Relaxed structures: GeCrTe3

Sheets with different numbers of (0001) layers were taken from layered GeCrTe3, stacked as in the bulk. Each sheet stands free in vacuum, and its atoms and in-plane lattice relaxed.

GeCrTe3 (R-3), spin-polarized, relaxed in PBE+D3(BJ) (GPAW):
{"group": "R-3", "cell": {"a": 6.82, "c": 19.731}, "sites": [["Cr", "6c", 0, 0, 0.3351], ["Ge", "6c", 0, 0, 0.0609], ["Te", "18f", 0.0046, 0.6277, 0.9138]]}

A sheet of GeCrTe3 (R-3), 1 layer, spin-polarized, relaxed in PBE+D3(BJ) (GPAW):
10
Lattice="6.7948 0 0 -3.3974 5.8845 0 0 0 16.4016" pbc="T T F"
Te 4.243 0 6.474
Te 1.276 2.21 6.474
Te -2.122 3.675 6.474
Ge 0 0 6.999
Cr 3.397 1.961 8.201
Cr 0 3.923 8.201
Ge 0 0 9.402
Te 2.551 0 9.928
Te -1.276 2.21 9.928
Te 2.122 3.675 9.928

A sheet of GeCrTe3 (R-3), 2 layers, spin-polarized, relaxed in PBE+D3(BJ) (GPAW):
20
Lattice="6.8032 0 0 -3.4016 5.8917 0 0 0 22.9747" pbc="T T F"
Te 1.269 2.22 6.439
Te -2.114 3.683 6.439
Te 0.845 5.881 6.439
Ge 0 0 6.95
Cr 3.402 1.964 8.148
Cr 0 3.928 8.181
Ge 0 0 9.354
Te 2.548 0.016 9.873
Te 5.515 2.198 9.873
Te 2.142 3.677 9.873
Te 0.854 1.948 13.101
Te -2.142 4.178 13.101
Te 1.288 5.657 13.101
Ge 3.402 1.964 13.621
Cr 0 0 14.827
Cr 0 3.928 14.794
Ge 3.402 1.964 16.025
Te -0.845 1.975 16.536
Te 2.114 4.173 16.536
Te -1.269 5.636 16.536
